Relaxed structures: InGaSSe

Biaxial strain was applied to InGaSSe in the (0001) plane. Positive strain is tensile. Indices refer to the conventional cell of the ordered crystal (P3m1). The atoms and the rest of the lattice relaxed, so that the only stress is the imposed one.

InGaSSe (P3m1), relaxed in PBE+D3(BJ) (Quantum ESPRESSO):
{"group": "P3m1", "cell": {"a": 3.82, "c": 32.124}, "sites": [["Ga", "1a", 0, 0, 0.7202], ["Ga", "1a", 0, 0, 0.7966], ["Ga", "1b", "1/3", "2/3", 0.0358], ["Ga", "1b", "1/3", "2/3", 0.9594], ["In", "1b", "1/3", "2/3", 0.459], ["In", "1b", "1/3", "2/3", 0.5458], ["In", "1c", "2/3", "1/3", 0.2045], ["In", "1c", "2/3", "1/3", 0.2914], ["S", "1a", 0, 0, 0.0663], ["S", "1b", "1/3", "2/3", 0.3295], ["S", "1b", "1/3", "2/3", 0.827], ["S", "1c", "2/3", "1/3", 0.421], ["Se", "1a", 0, 0, 0.9236], ["Se", "1b", "1/3", "2/3", 0.1608], ["Se", "1b", "1/3", "2/3", 0.6844], ["Se", "1c", "2/3", "1/3", 0.5898]]}

InGaSSe (P3m1), -2.4% biaxial strain in the (0001) plane, relaxed in PBE+D3(BJ) (Quantum ESPRESSO):
{"group": "P3m1", "cell": {"a": 3.729, "c": 32.602}, "sites": [["Ga", "1a", 0, 0, 0.7208], ["Ga", "1a", 0, 0, 0.796], ["Ga", "1b", "1/3", "2/3", 0.035], ["Ga", "1b", "1/3", "2/3", 0.9598], ["In", "1b", "1/3", "2/3", 0.4598], ["In", "1b", "1/3", "2/3", 0.5452], ["In", "1c", "2/3", "1/3", 0.2053], ["In", "1c", "2/3", "1/3", 0.2907], ["S", "1a", 0, 0, 0.0664], ["S", "1b", "1/3", "2/3", 0.3299], ["S", "1b", "1/3", "2/3", 0.8274], ["S", "1c", "2/3", "1/3", 0.4207], ["Se", "1a", 0, 0, 0.9232], ["Se", "1b", "1/3", "2/3", 0.1606], ["Se", "1b", "1/3", "2/3", 0.6842], ["Se", "1c", "2/3", "1/3", 0.5901]]}

InGaSSe (P3m1), -1.2% biaxial strain in the (0001) plane, relaxed in PBE+D3(BJ) (Quantum ESPRESSO):
{"group": "P3m1", "cell": {"a": 3.775, "c": 32.37}, "sites": [["Ga", "1a", 0, 0, 0.7205], ["Ga", "1a", 0, 0, 0.7962], ["Ga", "1b", "1/3", "2/3", 0.0354], ["Ga", "1b", "1/3", "2/3", 0.9596], ["In", "1b", "1/3", "2/3", 0.4594], ["In", "1b", "1/3", "2/3", 0.5455], ["In", "1c", "2/3", "1/3", 0.2049], ["In", "1c", "2/3", "1/3", 0.291], ["S", "1a", 0, 0, 0.0664], ["S", "1b", "1/3", "2/3", 0.3297], ["S", "1b", "1/3", "2/3", 0.8272], ["S", "1c", "2/3", "1/3", 0.4209], ["Se", "1a", 0, 0, 0.9234], ["Se", "1b", "1/3", "2/3", 0.1608], ["Se", "1b", "1/3", "2/3", 0.6842], ["Se", "1c", "2/3", "1/3", 0.5899]]}

InGaSSe (P3m1), +1.2% biaxial strain in the (0001) plane, relaxed in PBE+D3(BJ) (Quantum ESPRESSO):
{"group": "P3m1", "cell": {"a": 3.866, "c": 31.862}, "sites": [["Ga", "1a", 0, 0, 0.7198], ["Ga", "1a", 0, 0, 0.797], ["Ga", "1b", "1/3", "2/3", 0.0363], ["Ga", "1b", "1/3", "2/3", 0.9591], ["In", "1b", "1/3", "2/3", 0.4586], ["In", "1b", "1/3", "2/3", 0.5462], ["In", "1c", "2/3", "1/3", 0.2041], ["In", "1c", "2/3", "1/3", 0.2917], ["S", "1a", 0, 0, 0.0662], ["S", "1b", "1/3", "2/3", 0.3293], ["S", "1b", "1/3", "2/3", 0.8269], ["S", "1c", "2/3", "1/3", 0.4212], ["Se", "1a", 0, 0, 0.9238], ["Se", "1b", "1/3", "2/3", 0.1608], ["Se", "1b", "1/3", "2/3", 0.6844], ["Se", "1c", "2/3", "1/3", 0.5897]]}

InGaSSe (P3m1), +2.4% biaxial strain in the (0001) plane, relaxed in PBE+D3(BJ) (Quantum ESPRESSO):
{"group": "P3m1", "cell": {"a": 3.912, "c": 31.584}, "sites": [["Ga", "1a", 0, 0, 0.7196], ["Ga", "1a", 0, 0, 0.7975], ["Ga", "1b", "1/3", "2/3", 0.0368], ["Ga", "1b", "1/3", "2/3", 0.9589], ["In", "1b", "1/3", "2/3", 0.458], ["In", "1b", "1/3", "2/3", 0.5465], ["In", "1c", "2/3", "1/3", 0.2035], ["In", "1c", "2/3", "1/3", 0.292], ["S", "1a", 0, 0, 0.0661], ["S", "1b", "1/3", "2/3", 0.329], ["S", "1b", "1/3", "2/3", 0.8268], ["S", "1c", "2/3", "1/3", 0.4212], ["Se", "1a", 0, 0, 0.924], ["Se", "1b", "1/3", "2/3", 0.1607], ["Se", "1b", "1/3", "2/3", 0.6846], ["Se", "1c", "2/3", "1/3", 0.5896]]}

InGaSSe (P3m1), +2.4% biaxial strain in the (0001) plane, other dimensions held, relaxed in PBE+D3(BJ) (Quantum ESPRESSO):
{"group": "P3m1", "cell": {"a": 3.912, "c": 32.124}, "sites": [["Ga", "1a", 0, 0, 0.7197], ["Ga", "1a", 0, 0, 0.7965], ["Ga", "1b", "1/3", "2/3", 0.0364], ["Ga", "1b", "1/3", "2/3", 0.9596], ["In", "1b", "1/3", "2/3", 0.4585], ["In", "1b", "1/3", "2/3", 0.5458], ["In", "1c", "2/3", "1/3", 0.2045], ["In", "1c", "2/3", "1/3", 0.2918], ["S", "1a", 0, 0, 0.0654], ["S", "1b", "1/3", "2/3", 0.3284], ["S", "1b", "1/3", "2/3", 0.8255], ["S", "1c", "2/3", "1/3", 0.4222], ["Se", "1a", 0, 0, 0.925], ["Se", "1b", "1/3", "2/3", 0.1623], ["Se", "1b", "1/3", "2/3", 0.6851], ["Se", "1c", "2/3", "1/3", 0.5883]]}
